Relaxed structures: NbB

Films of NbB with (100) faces were cut to different thicknesses. Each has the bulk's composition, and bare surfaces. The in-plane lattice was held at the bulk's, and all atoms relaxed.

NbB (Cmcm), relaxed in r2SCAN+D3(BJ)-ATM:
{"group": "Cmcm", "cell": {"a": 3.291, "b": 8.722, "c": 3.159}, "sites": [["B", "4c", 0, 0.4415, 0.75], ["Nb", "4c", 0, 0.1455, 0.75]]}

The (100) surface of NbB (Cmcm), 4.9 Å film, relaxed in r2SCAN:
12
Lattice="8.743 0 0 0 3.1662 0 0 0 16.2784" pbc="T T F"
Nb 5.547 0.792 6.578
B 8.352 0.792 6.627
B 0.391 2.375 6.627
Nb 3.196 2.375 6.578
Nb 1.338 0.792 8.139
B 3.831 0.792 8.139
B 4.912 2.375 8.139
Nb 7.405 2.375 8.139
Nb 5.547 0.792 9.701
B 8.352 0.792 9.651
B 0.391 2.375 9.651
Nb 3.196 2.375 9.701

The (100) surface of NbB (Cmcm), 4.9 Å film, relaxed in PBEsol:
12
Lattice="8.6879 0 0 0 3.1516 0 0 0 16.2784" pbc="T T F"
Nb 5.526 0.788 6.593
B 8.286 0.788 6.639
B 0.402 2.364 6.639
Nb 3.162 2.364 6.593
Nb 1.333 0.788 8.139
B 3.809 0.788 8.139
B 4.879 2.364 8.139
Nb 7.355 2.364 8.139
B 8.286 0.788 9.64
B 0.402 2.364 9.64
Nb 5.526 0.788 9.685
Nb 3.162 2.364 9.685

The (100) surface of NbB (Cmcm), 4.9 Å film, relaxed in r2SCAN+D3(BJ)-ATM:
12
Lattice="8.7221 0 0 0 3.159 0 0 0 16.2784" pbc="T T F"
Nb 5.538 0.79 6.578
B 8.329 0.79 6.627
B 0.393 2.369 6.627
Nb 3.184 2.369 6.578
Nb 1.335 0.79 8.139
B 3.823 0.79 8.139
B 4.899 2.369 8.139
Nb 7.388 2.369 8.139
Nb 5.538 0.79 9.701
B 8.329 0.79 9.652
B 0.393 2.369 9.652
Nb 3.184 2.369 9.701

The (100) surface of NbB (Cmcm), 6.6 Å film, relaxed in r2SCAN:
16
Lattice="8.743 0 0 0 3.1662 0 0 0 17.9176" pbc="T T F"
B 8.347 0.792 6.545
B 0.396 2.375 6.545
Nb 5.527 0.792 6.63
Nb 3.216 2.375 6.63
Nb 1.309 0.792 8.054
Nb 7.434 2.375 8.054
B 3.858 0.792 8.231
B 4.885 2.375 8.231
B 8.229 0.792 9.686
B 0.514 2.375 9.686
Nb 5.68 0.792 9.864
Nb 3.063 2.375 9.864
Nb 1.156 0.792 11.288
Nb 7.587 2.375 11.288
B 3.976 0.792 11.372
B 4.767 2.375 11.372

The (100) surface of NbB (Cmcm), 6.6 Å film, relaxed in PBEsol:
16
Lattice="8.6879 0 0 0 3.1516 0 0 0 17.9176" pbc="T T F"
Nb 5.509 0.788 6.647
B 8.283 0.788 6.563
B 0.405 2.364 6.563
Nb 3.179 2.364 6.647
Nb 1.301 0.788 8.064
Nb 7.387 2.364 8.064
B 3.832 0.788 8.23
B 4.856 2.364 8.23
B 8.176 0.788 9.688
B 0.512 2.364 9.688
Nb 5.645 0.788 9.854
Nb 3.043 2.364 9.854
Nb 1.165 0.788 11.271
Nb 7.523 2.364 11.271
B 3.939 0.788 11.355
B 4.749 2.364 11.355

The (100) surface of NbB (Cmcm), 6.6 Å film, relaxed in r2SCAN+D3(BJ)-ATM:
16
Lattice="8.7221 0 0 0 3.159 0 0 0 17.9176" pbc="T T F"
B 8.325 0.79 6.547
B 0.397 2.369 6.547
Nb 5.519 0.79 6.632
Nb 3.203 2.369 6.632
Nb 1.306 0.79 8.057
Nb 7.417 2.369 8.057
B 3.849 0.79 8.231
B 4.873 2.369 8.231
B 8.21 0.79 9.687
B 0.512 2.369 9.687
Nb 5.667 0.79 9.861
Nb 3.055 2.369 9.861
Nb 1.158 0.79 11.286
Nb 7.565 2.369 11.286
B 3.964 0.79 11.37
B 4.758 2.369 11.37

The (100) surface of NbB (Cmcm), 8.2 Å film, relaxed in r2SCAN:
20
Lattice="8.743 0 0 0 3.1662 0 0 0 19.5568" pbc="T T F"
Nb 5.534 0.792 6.569
B 8.337 0.792 6.619
B 0.406 2.375 6.619
Nb 3.209 2.375 6.569
Nb 1.315 0.792 8.1
Nb 7.428 2.375 8.1
B 3.859 0.792 8.151
B 4.884 2.375 8.151
Nb 5.627 0.792 9.778
B 8.255 0.792 9.778
B 0.488 2.375 9.778
Nb 3.116 2.375 9.778
B 3.859 0.792 11.405
B 4.884 2.375 11.405
Nb 1.315 0.792 11.456
Nb 7.428 2.375 11.456
B 8.337 0.792 12.938
B 0.406 2.375 12.938
Nb 5.534 0.792 12.988
Nb 3.209 2.375 12.988

The (100) surface of NbB (Cmcm), 8.2 Å film, relaxed in PBEsol:
20
Lattice="8.6879 0 0 0 3.1516 0 0 0 19.5568" pbc="T T F"
Nb 5.516 0.788 6.596
B 8.274 0.788 6.633
B 0.414 2.364 6.633
Nb 3.172 2.364 6.596
Nb 1.305 0.788 8.113
Nb 7.383 2.364 8.113
B 3.834 0.788 8.161
B 4.854 2.364 8.161
Nb 5.594 0.788 9.778
B 8.196 0.788 9.778
B 0.492 2.364 9.778
Nb 3.094 2.364 9.778
Nb 1.305 0.788 11.444
B 3.834 0.788 11.396
B 4.854 2.364 11.396
Nb 7.383 2.364 11.444
B 8.274 0.788 12.924
B 0.414 2.364 12.924
Nb 5.516 0.788 12.961
Nb 3.172 2.364 12.961

The (100) surface of NbB (Cmcm), 8.2 Å film, relaxed in r2SCAN+D3(BJ)-ATM:
20
Lattice="8.7221 0 0 0 3.159 0 0 0 19.5568" pbc="T T F"
Nb 5.525 0.79 6.575
B 8.315 0.79 6.621
B 0.407 2.369 6.621
Nb 3.197 2.369 6.575
Nb 1.312 0.79 8.105
Nb 7.41 2.369 8.105
B 3.85 0.79 8.155
B 4.872 2.369 8.155
Nb 5.615 0.79 9.778
B 8.233 0.79 9.778
B 0.489 2.369 9.778
Nb 3.107 2.369 9.778
B 3.85 0.79 11.402
B 4.872 2.369 11.402
Nb 1.312 0.79 11.452
Nb 7.41 2.369 11.452
B 8.315 0.79 12.936
B 0.407 2.369 12.936
Nb 5.525 0.79 12.982
Nb 3.197 2.369 12.982

The (100) surface of NbB (Cmcm), 9.8 Å film, relaxed in r2SCAN:
24
Lattice="8.743 0 0 0 3.1662 0 0 0 21.196" pbc="T T F"
Nb 5.527 0.792 6.593
B 8.34 0.792 6.581
B 0.403 2.375 6.581
Nb 3.216 2.375 6.593
Nb 1.319 0.792 8.063
Nb 7.424 2.375 8.063
B 3.856 0.792 8.183
B 4.887 2.375 8.183
B 8.249 0.792 9.729
B 0.494 2.375 9.729
Nb 5.637 0.792 9.809
Nb 3.106 2.375 9.809
Nb 1.265 0.792 11.387
Nb 7.478 2.375 11.387
B 3.877 0.792 11.467
B 4.866 2.375 11.467
B 8.227 0.792 13.013
B 0.516 2.375 13.013
Nb 5.691 0.792 13.133
Nb 3.052 2.375 13.133
Nb 1.156 0.792 14.603
B 3.969 0.792 14.615
B 4.774 2.375 14.615
Nb 7.587 2.375 14.603

The (100) surface of NbB (Cmcm), 9.8 Å film, relaxed in PBEsol:
24
Lattice="8.6879 0 0 0 3.1516 0 0 0 21.196" pbc="T T F"
Nb 5.507 0.788 6.623
B 8.278 0.788 6.603
B 0.41 2.364 6.603
Nb 3.181 2.364 6.623
Nb 1.31 0.788 8.082
Nb 7.378 2.364 8.082
B 3.83 0.788 8.196
B 4.858 2.364 8.196
B 8.192 0.788 9.737
B 0.495 2.364 9.737
Nb 5.603 0.788 9.814
Nb 3.085 2.364 9.814
Nb 1.259 0.788 11.382
Nb 7.429 2.364 11.382
B 3.849 0.788 11.459
B 4.839 2.364 11.459
B 8.174 0.788 13
B 0.514 2.364 13
Nb 5.654 0.788 13.114
Nb 3.034 2.364 13.114
Nb 1.163 0.788 14.573
B 3.934 0.788 14.593
B 4.754 2.364 14.593
Nb 7.525 2.364 14.573

The (100) surface of NbB (Cmcm), 9.8 Å film, relaxed in r2SCAN+D3(BJ)-ATM:
24
Lattice="8.7221 0 0 0 3.159 0 0 0 21.196" pbc="T T F"
Nb 5.518 0.79 6.6
B 8.319 0.79 6.587
B 0.403 2.369 6.587
Nb 3.204 2.369 6.6
Nb 1.316 0.79 8.07
Nb 7.406 2.369 8.07
B 3.847 0.79 8.187
B 4.875 2.369 8.187
B 8.228 0.79 9.732
B 0.494 2.369 9.732
Nb 5.625 0.79 9.812
Nb 3.098 2.369 9.812
Nb 1.263 0.79 11.384
Nb 7.459 2.369 11.384
B 3.867 0.79 11.464
B 4.855 2.369 11.464
B 8.208 0.79 13.009
B 0.514 2.369 13.009
Nb 5.677 0.79 13.126
Nb 3.045 2.369 13.126
Nb 1.157 0.79 14.596
B 3.958 0.79 14.609
B 4.765 2.369 14.609
Nb 7.565 2.369 14.596
